C6H8As2 (P21/c)

C6H8As2 was built from C6H8N2 (P21/c) by replacing N by As.

Method
HSE06+D3: hybrid DFT (VASP), gave the structure
r2SCAN+D3(BJ): meta-GGA DFT (our DFT code), relaxed for itself
r2SCAN+D4: meta-GGA DFT (VASP), at the HSE06+D3 geometry

Computing times, on virtual CPUs of a shared Intel Xeon server
Method | k-points | One run
HSE06+D3 (VASP) | 3×3×2 | not given
r2SCAN+D3(BJ) (our DFT code) | 4×4×2 | 94 s on 1 CPU
r2SCAN+D4 (VASP) | 4×4×2 | not given
TASK (VASP) | 4×4×2 | not given
DD-r2SCANH (VASP) | 2×2×1 | not given
One run is the wall time to compute the 32-atom cell from scratch, at fixed geometry with those k-points, plus any analysis of its bands, orbitals and charges, which differs between methods. One run of DD-r2SCANH (VASP) leaves out the run for its permittivity. Semilocal runs correct the energies, forces and stresses of HSE06+D3 (VASP) for a coarse k-mesh, and a single run's time leaves them out.

The cell's proportions changed by 38% as it relaxed. The formation energy's elemental references include diamond-cubic C. HSE06+D3 (VASP): In tests on layered crystals, this functional mostly had a layer's own lattice within 1%, but put the layers 2 to 3% too far apart. The HSE06+D3 k-mesh is coarse, which can put its gap about 0.05 eV off.

Properties
Property | HSE06+D3 | r2SCAN+D3(BJ) | r2SCAN+D4
Band gap (eV) | 1.83 | 1.21 | 1.32
Formation energy (eV/atom) | n/a | 0.052 | n/a
Volume per atom (Å³) | 11.16 | 10.64 | n/a
Harmonic-mean electron mass (m_e) | 0.504 | 0.436 | 0.472
Harmonic-mean hole mass (m_e) | 0.49 | 0.43 | 0.47

The hybrid DD-r2SCANH in the program VASP disagrees on the band gap, giving 2.60 eV. The machine-learned potential SevenNet-0+D3(BJ) has no result, as it relaxes the crystal to another structure.

Stability
At 0 K, rVV10 in our DFT code finds no imaginary vibration at the zone centre. In r2SCAN+D3(BJ) it is unstable against its elements.

Structure
Monoclinic, P21/c (No. 14), with a = 4.952 Å, b = 5.736 Å, c = 13.333 Å, β = 109.4°
H 4e (0.548, 0.133, 0.3126), 4e (0.157, 0.365, 0.2588), 4e (0.103, 0.853, 0.1772), 4e (0.814, 0.043, 0.1293)
C 4e (0.301, 0.187, 0.4088), 4e (0.518, 0.085, 0.3875), 4e (0.125, 0.370, 0.3360)
As 4e (0.204, 0.357, 0.0373)